Relaxed structures: MnO2

Films of MnO2 with (001) faces were cut to different thicknesses. Each has the bulk's composition, and bare surfaces. The in-plane lattice was held at the bulk's, and all atoms relaxed.

MnO2 (C2/m), spin-polarized, not the ground state, relaxed in HSE06:
{"group": "C2/m", "cell": {"a": 13.504, "b": 2.851, "c": 4.497, "beta": 92.86}, "sites": [["Mn", "2a", 0, 0, 0], ["Mn", "4i", 0.1589, 0.5, 0.5233], ["O", "4i", 0.0645, 0.5, 0.8217], ["O", "4i", 0.0975, 0, 0.3187], ["O", "4i", 0.2294, 0, 0.7114]]}

MnO2 (C2/m), spin-polarized, not the ground state, relaxed in r2SCAN+rVV10:
{"group": "C2/m", "cell": {"a": 13.381, "b": 2.851, "c": 4.517, "beta": 94.14}, "sites": [["Mn", "2a", 0, 0, 0], ["Mn", "4i", 0.159, 0.5, 0.5343], ["O", "4i", 0.0699, 0.5, 0.8406], ["O", "4i", 0.0922, 0, 0.3381], ["O", "4i", 0.234, 0, 0.7179]]}

The (001) surface of MnO2 (C2/m), 6.0 Å film, spin-polarized, not the ground state, relaxed in HSE06:
12
Lattice="2.8507 0 0 -1.4254 6.7511 0 0 0 19.0488" pbc="T T F"
O 1.425 0.592 6.543
Mn 1.425 6.623 7.375
O 0 5.461 7.949
O 1.425 3.269 8.542
O 0 0.924 8.845
Mn 0 4.221 9.311
Mn 1.425 1.775 9.738
O 1.425 5.072 10.204
O 0 2.727 10.506
O 1.425 0.535 11.1
Mn 1.425 6.125 11.674
O 0 5.404 12.506

The (001) surface of MnO2 (C2/m), 6.0 Å film, spin-polarized, not the ground state, relaxed in PBEsol:
12
Lattice="2.8375 0 0 -1.4187 6.6727 0 0 0 19.0488" pbc="T T F"
O 1.419 0.558 6.453
Mn 1.419 6.551 7.329
O 0 5.398 7.905
O 1.419 3.216 8.523
O 0 0.905 8.838
Mn 0 4.179 9.29
Mn 1.419 1.747 9.759
O 1.419 5.021 10.211
O 0 2.711 10.526
O 1.419 0.528 11.144
Mn 1.419 6.048 11.72
O 0 5.369 12.596

The (001) surface of MnO2 (C2/m), 6.0 Å film, spin-polarized, not the ground state, relaxed in r2SCAN:
12
Lattice="2.8555 0 0 -1.4278 6.7115 0 0 0 19.0488" pbc="T T F"
O 1.428 0.621 6.513
Mn 1.428 6.604 7.354
O 0 5.43 7.908
O 1.428 3.233 8.524
O 0 0.896 8.866
Mn 0 4.201 9.29
Mn 1.428 1.76 9.759
O 1.428 5.064 10.183
O 0 2.728 10.525
O 1.428 0.531 11.141
Mn 1.428 6.068 11.695
O 0 5.339 12.536

The (001) surface of MnO2 (C2/m), 6.0 Å film, spin-polarized, not the ground state, relaxed in r2SCAN+rVV10:
12
Lattice="2.8522 0 0 -1.4261 6.765 0 0 0 19.0488" pbc="T T F"
O 1.426 0.618 6.537
Mn 1.426 6.65 7.373
O 0 5.47 7.919
O 1.426 3.258 8.525
O 0 0.908 8.872
Mn 0 4.228 9.291
Mn 1.426 1.78 9.758
O 1.426 5.101 10.177
O 0 2.75 10.524
O 1.426 0.538 11.13
Mn 1.426 6.123 11.675
O 0 5.39 12.512

The (001) surface of MnO2 (C2/m), 10.5 Å film, spin-polarized, not the ground state, relaxed in HSE06:
21
Lattice="2.8507 0 0 -1.4254 6.7511 0 0 0 23.5614" pbc="T T F"
O 1.425 0.538 6.501
Mn 1.425 6.609 7.367
O 0 5.489 8.007
O 1.425 3.304 8.578
O 0 0.978 8.784
Mn 0 4.268 9.381
Mn 1.425 1.804 9.692
O 1.425 5.07 10.289
O 0 2.703 10.507
O 1.425 0.449 11.027
Mn 1.425 6.248 11.781
O 0 5.295 12.535
O 1.425 3.042 13.054
O 0 0.675 13.273
Mn 0 3.941 13.869
Mn 1.425 1.476 14.18
O 1.425 4.767 14.778
O 0 2.44 14.984
O 1.425 0.255 15.554
Mn 1.425 5.886 16.194
O 0 5.207 17.061

The (001) surface of MnO2 (C2/m), 10.5 Å film, spin-polarized, not the ground state, relaxed in PBEsol:
21
Lattice="2.8375 0 0 -1.4187 6.6727 0 0 0 23.5614" pbc="T T F"
O 1.419 0.553 6.406
Mn 1.419 6.577 7.305
O 0 5.45 7.921
O 1.419 3.284 8.535
O 0 0.983 8.779
Mn 0 4.258 9.332
Mn 1.419 1.81 9.709
O 1.419 5.099 10.217
O 0 2.738 10.512
O 1.419 0.511 11.082
Mn 1.419 6.175 11.781
O 0 5.167 12.479
O 1.419 2.94 13.05
O 0 0.578 13.345
Mn 0 3.868 13.853
Mn 1.419 1.42 14.23
O 1.419 4.695 14.782
O 0 2.393 15.026
O 1.419 0.228 15.64
Mn 1.419 5.773 16.257
O 0 5.124 17.155

The (001) surface of MnO2 (C2/m), 10.5 Å film, spin-polarized, not the ground state, relaxed in r2SCAN:
21
Lattice="2.8555 0 0 -1.4278 6.7115 0 0 0 23.5614" pbc="T T F"
O 1.428 0.615 6.464
Mn 1.428 6.629 7.332
O 0 5.482 7.933
O 1.428 3.298 8.542
O 0 0.969 8.81
Mn 0 4.28 9.336
Mn 1.428 1.822 9.708
O 1.428 5.109 10.229
O 0 2.744 10.514
O 1.428 0.499 11.074
Mn 1.428 6.211 11.781
O 0 5.211 12.487
O 1.428 2.967 13.047
O 0 0.602 13.332
Mn 0 3.889 13.853
Mn 1.428 1.43 14.225
O 1.428 4.741 14.752
O 0 2.413 15.019
O 1.428 0.229 15.628
Mn 1.428 5.794 16.23
O 0 5.096 17.097

The (001) surface of MnO2 (C2/m), 10.5 Å film, spin-polarized, not the ground state, relaxed in r2SCAN+rVV10:
21
Lattice="2.8522 0 0 -1.4261 6.765 0 0 0 23.5614" pbc="T T F"
O 1.426 0.589 6.506
Mn 1.426 6.661 7.376
O 0 5.516 7.981
O 1.426 3.316 8.569
O 0 0.981 8.829
Mn 0 4.297 9.368
Mn 1.426 1.833 9.728
O 1.426 5.126 10.259
O 0 2.752 10.54
O 1.426 0.486 11.064
Mn 1.426 6.261 11.781
O 0 5.27 12.497
O 1.426 3.004 13.022
O 0 0.63 13.303
Mn 0 3.924 13.833
Mn 1.426 1.46 14.193
O 1.426 4.775 14.733
O 0 2.44 14.992
O 1.426 0.241 15.58
Mn 1.426 5.861 16.185
O 0 5.167 17.056

The (001) surface of MnO2 (C2/m), 15.0 Å film, spin-polarized, not the ground state, relaxed in HSE06:
30
Lattice="2.8507 0 0 -1.4254 6.7511 0 0 0 28.0739" pbc="T T F"
O 1.425 0.517 6.502
Mn 1.425 6.598 7.375
O 0 5.486 8.029
O 1.425 3.303 8.589
O 0 0.98 8.78
Mn 0 4.261 9.399
Mn 1.425 1.797 9.695
O 1.425 5.053 10.314
O 0 2.691 10.516
O 1.425 0.436 11.018
Mn 1.425 6.25 11.789
O 0 5.313 12.562
O 1.425 3.061 13.085
O 0 0.71 13.25
Mn 0 3.983 13.918
Mn 1.425 1.509 14.156
O 1.425 4.783 14.824
O 0 2.431 14.989
O 1.425 0.18 15.512
Mn 1.425 5.994 16.285
O 0 5.057 17.056
O 1.425 2.802 17.558
O 0 0.44 17.76
Mn 0 3.695 18.379
Mn 1.425 1.232 18.675
O 1.425 4.513 19.294
O 0 2.19 19.485
O 1.425 0.006 20.045
Mn 1.425 5.646 20.699
O 0 4.976 21.572

The (001) surface of MnO2 (C2/m), 15.0 Å film, spin-polarized, not the ground state, relaxed in PBEsol:
30
Lattice="2.8375 0 0 -1.4187 6.6727 0 0 0 28.0739" pbc="T T F"
O 1.419 0.582 6.386
Mn 1.419 6.612 7.289
O 0 5.488 7.912
O 1.419 3.323 8.521
O 0 1.024 8.758
Mn 0 4.295 9.32
Mn 1.419 1.847 9.691
O 1.419 5.132 10.208
O 0 2.772 10.497
O 1.419 0.545 11.059
Mn 1.419 6.215 11.766
O 0 5.211 12.468
O 1.419 2.996 13.058
O 0 0.641 13.315
Mn 0 3.945 13.879
Mn 1.419 1.484 14.195
O 1.419 4.787 14.759
O 0 2.433 15.016
O 1.419 0.218 15.606
Mn 1.419 5.886 16.308
O 0 4.884 17.015
O 1.419 2.657 17.577
O 0 0.297 17.866
Mn 0 3.582 18.383
Mn 1.419 1.134 18.753
O 1.419 4.405 19.316
O 0 2.105 19.553
O 0 6.614 20.162
Mn 1.419 5.49 20.785
O 0 4.847 21.687

The (001) surface of MnO2 (C2/m), 15.0 Å film, spin-polarized, not the ground state, relaxed in r2SCAN:
30
Lattice="2.8555 0 0 -1.4278 6.7115 0 0 0 28.0739" pbc="T T F"
O 1.428 0.633 6.449
Mn 1.428 6.653 7.321
O 0 5.511 7.931
O 1.428 3.33 8.534
O 0 1.004 8.791
Mn 0 4.308 9.333
Mn 1.428 1.851 9.694
O 1.428 5.13 10.231
O 0 2.769 10.505
O 1.428 0.523 11.052
Mn 1.428 6.247 11.771
O 0 5.257 12.493
O 1.428 3.02 13.062
O 0 0.665 13.301
Mn 0 3.965 13.885
Mn 1.428 1.495 14.188
O 1.428 4.795 14.773
O 0 2.441 15.012
O 1.428 0.203 15.581
Mn 1.428 5.925 16.303
O 0 4.937 17.022
O 1.428 2.692 17.569
O 0 0.33 17.843
Mn 0 3.61 18.38
Mn 1.428 1.152 18.741
O 1.428 4.456 19.283
O 0 2.131 19.54
O 0 6.661 20.143
Mn 1.428 5.519 20.753
O 0 4.828 21.625

The (001) surface of MnO2 (C2/m), 15.0 Å film, spin-polarized, not the ground state, relaxed in r2SCAN+rVV10:
30
Lattice="2.8522 0 0 -1.4261 6.765 0 0 0 28.0739" pbc="T T F"
O 1.426 0.588 6.516
Mn 1.426 6.669 7.393
O 0 5.533 8.012
O 1.426 3.336 8.59
O 0 1.004 8.834
Mn 0 4.31 9.395
Mn 1.426 1.847 9.74
O 1.426 5.129 10.293
O 0 2.76 10.559
O 1.426 0.493 11.064
Mn 1.426 6.284 11.799
O 0 5.308 12.535
O 1.426 3.049 13.062
O 0 0.69 13.29
Mn 0 3.988 13.894
Mn 1.426 1.516 14.18
O 1.426 4.814 14.784
O 0 2.455 15.012
O 1.426 0.196 15.539
Mn 1.426 5.985 16.275
O 0 5.011 17.01
O 1.426 2.744 17.515
O 0 0.375 17.781
Mn 0 3.657 18.334
Mn 1.426 1.194 18.679
O 1.426 4.5 19.24
O 0 2.169 19.484
O 0 6.737 20.062
Mn 1.426 5.6 20.681
O 0 4.916 21.558

The (001) surface of MnO2 (C2/m), 19.6 Å film, spin-polarized, not the ground state, relaxed in HSE06:
39
Lattice="2.8507 0 0 -1.4254 6.7511 0 0 0 32.5865" pbc="T T F"
O 1.425 0.499 6.508
Mn 1.425 6.584 7.385
O 0 5.477 8.045
O 1.425 3.294 8.6
O 0 0.973 8.783
Mn 0 4.25 9.412
Mn 1.425 1.786 9.702
O 1.425 5.038 10.33
O 0 2.676 10.526
O 1.425 0.421 11.022
Mn 1.425 6.241 11.798
O 0 5.31 12.58
O 1.425 3.061 13.096
O 0 0.711 13.251
Mn 0 3.979 13.933
Mn 1.425 1.505 14.16
O 1.425 4.771 14.844
O 0 2.423 14.998
O 1.425 0.169 15.507
Mn 1.425 5.996 16.293
O 0 5.072 17.08
O 1.425 2.818 17.589
O 0 0.47 17.742
Mn 0 3.736 18.426
Mn 1.425 1.262 18.654
O 1.425 4.53 19.336
O 0 2.18 19.491
O 0 6.682 20.007
Mn 1.425 5.751 20.788
O 0 4.82 21.565
O 1.425 2.565 22.061
O 0 0.203 22.256
Mn 0 3.455 22.884
Mn 1.425 0.991 23.174
O 1.425 4.268 23.803
O 0 1.947 23.986
O 0 6.515 24.541
Mn 1.425 5.408 25.202
O 0 4.742 26.078

The (001) surface of MnO2 (C2/m), 19.6 Å film, spin-polarized, not the ground state, relaxed in PBEsol:
39
Lattice="2.8375 0 0 -1.4187 6.6727 0 0 0 32.5865" pbc="T T F"
O 1.419 0.642 6.379
Mn 1.419 6.668 7.279
O 0 5.542 7.897
O 1.419 3.375 8.509
O 0 1.075 8.751
Mn 0 4.348 9.306
Mn 1.419 1.9 9.682
O 1.419 5.187 10.192
O 0 2.827 10.487
O 1.419 0.597 11.05
Mn 1.419 6.264 11.754
O 0 5.256 12.453
O 1.419 3.039 13.044
O 0 0.686 13.305
Mn 0 3.989 13.864
Mn 1.419 1.529 14.184
O 1.419 4.832 14.742
O 0 2.479 15.004
O 1.419 0.259 15.59
Mn 1.419 5.926 16.293
O 0 4.921 16.996
O 1.419 2.702 17.583
O 0 0.348 17.845
Mn 0 3.651 18.403
Mn 1.419 1.191 18.722
O 1.419 4.494 19.281
O 0 2.141 19.542
O 0 6.597 20.133
Mn 1.419 5.589 20.833
O 0 4.583 21.536
O 1.419 2.353 22.1
O 1.419 6.666 22.395
Mn 0 3.28 22.905
Mn 1.419 0.833 23.28
O 1.419 4.105 23.836
O 0 1.806 24.077
O 0 6.311 24.689
Mn 1.419 5.185 25.308
O 0 4.538 26.208

The (001) surface of MnO2 (C2/m), 19.6 Å film, spin-polarized, not the ground state, relaxed in r2SCAN:
39
Lattice="2.8555 0 0 -1.4278 6.7115 0 0 0 32.5865" pbc="T T F"
O 1.428 0.666 6.441
Mn 1.428 6.686 7.313
O 0 5.544 7.924
O 1.428 3.362 8.526
O 0 1.037 8.783
Mn 0 4.34 9.325
Mn 1.428 1.883 9.687
O 1.428 5.161 10.224
O 0 2.8 10.498
O 1.428 0.554 11.042
Mn 1.428 6.279 11.764
O 0 5.291 12.489
O 1.428 3.054 13.053
O 0 0.701 13.288
Mn 0 3.997 13.879
Mn 1.428 1.528 14.178
O 1.428 4.823 14.771
O 0 2.471 15.004
O 1.428 0.231 15.563
Mn 1.428 5.961 16.293
O 0 4.979 17.023
O 1.428 2.739 17.582
O 0 0.388 17.815
Mn 0 3.682 18.409
Mn 1.428 1.213 18.707
O 1.428 4.509 19.298
O 0 2.156 19.533
O 0 6.631 20.098
Mn 1.428 5.643 20.823
O 0 4.656 21.544
O 1.428 2.41 22.089
O 0 0.049 22.362
Mn 0 3.328 22.9
Mn 1.428 0.87 23.261
O 1.428 4.174 23.804
O 0 1.848 24.061
O 0 6.378 24.663
Mn 1.428 5.236 25.273
O 0 4.545 26.145

The (001) surface of MnO2 (C2/m), 19.6 Å film, spin-polarized, not the ground state, relaxed in r2SCAN+rVV10:
39
Lattice="2.8522 0 0 -1.4261 6.765 0 0 0 32.5865" pbc="T T F"
O 1.426 0.59 6.533
Mn 1.426 6.674 7.413
O 0 5.54 8.036
O 1.426 3.345 8.61
O 0 1.014 8.849
Mn 0 4.317 9.418
Mn 1.426 1.854 9.758
O 1.426 5.133 10.319
O 0 2.765 10.579
O 1.426 0.498 11.078
Mn 1.426 6.295 11.819
O 0 5.325 12.563
O 1.426 3.068 13.083
O 0 0.712 13.3
Mn 0 4.003 13.919
Mn 1.426 1.532 14.194
O 1.426 4.82 14.817
O 0 2.466 15.032
O 1.426 0.205 15.542
Mn 1.426 6.008 16.293
O 0 5.047 17.045
O 1.426 2.786 17.555
O 0 0.432 17.77
Mn 0 3.72 18.392
Mn 1.426 1.249 18.667
O 1.426 4.54 19.286
O 0 2.184 19.504
O 0 6.692 20.023
Mn 1.426 5.722 20.767
O 0 4.754 21.508
O 1.426 2.486 22.008
O 0 0.119 22.268
Mn 0 3.398 22.829
Mn 1.426 0.935 23.169
O 1.426 4.238 23.737
O 0 1.907 23.976
O 0 6.476 24.551
Mn 1.426 5.343 25.174
O 0 4.662 26.054
